Crystal record: CuPtSb (Cmce)

The starting structure is a calculated one from the Alexandria database (agm001008731).

How was it computed?
r2SCAN: meta-GGA DFT (our DFT code), gave the structure
HSE06: hybrid DFT (our DFT code), at the r2SCAN geometry
PBEsol: plane-wave DFT (our DFT code), relaxed for itself
MACE-MPA-0: machine-learned potential, relaxed for itself

Computing times, on virtual CPUs of a shared AMD EPYC server
Method | k-points | One run
r2SCAN (our DFT code) | 6×6×5 | 92 s on 1 CPU
r2SCAN (VASP) | 6×6×5 | not given
PBEsol (our DFT code) | 6×6×5 | 50 s on 1 CPU
r2SCAN+D3(BJ) (our DFT code) | 6×6×5 | 69 s on 2 CPUs
HSE06 (our DFT code) | 6×6×5 | 1.7 min on 8 CPUs
HSE12s (our DFT code) | 6×6×5 | 59 s on 8 CPUs
MACE-MPA-0 | n/a | under 1 s on 1 CPU
One run is the wall time to compute the 12-atom cell from scratch, at fixed geometry with those k-points, plus any analysis of its bands, orbitals and charges, which differs between methods.

HSE06 tends to make a metal's bands too wide and its moments too large, so a GGA is often nearer to measurement. The density of states is a broadened average over interpolated bands, and can be 20% or more from the value at the Fermi level itself.

What does the calculation predict?
Property | r2SCAN | HSE06 | PBEsol | MACE-MPA-0
Formation energy (eV/atom) | −0.244 | n/a | −0.234 | −0.251
Volume per atom (Å³) | 17.60 | n/a | 17.29 | 17.95
Bulk modulus (GPa) | n/a | n/a | 145 | 105
Density of states within 0.4 eV of E_F (states/eV per atom) | 0.36 | 0.30 | 0.38 | n/a
Shear modulus (GPa) | n/a | n/a | 42 | 28
Debye temperature from elasticity (K) | n/a | n/a | 242 | 199
Highest phonon at Γ (cm⁻¹) | n/a | n/a | 230 | 193

It has no band gap in r2SCAN. It has none in HSE06 or HSE12s either.

What is known of its stability?
At 0 K, PBEsol finds no imaginary vibration at the zone centre.

Where are the atoms?
{"space_group": "Cmce (No. 64)", "abc_angstrom": [5.394, 12.028, 6.511], "angles": [90, 90, 90], "sites": [["Cu", "8e", 0.25, 0.0408, 0.25], ["Sb", "8f", 0, 0.3349, 0.0306], ["Pt", "8f", 0, 0.3823, 0.4357]]}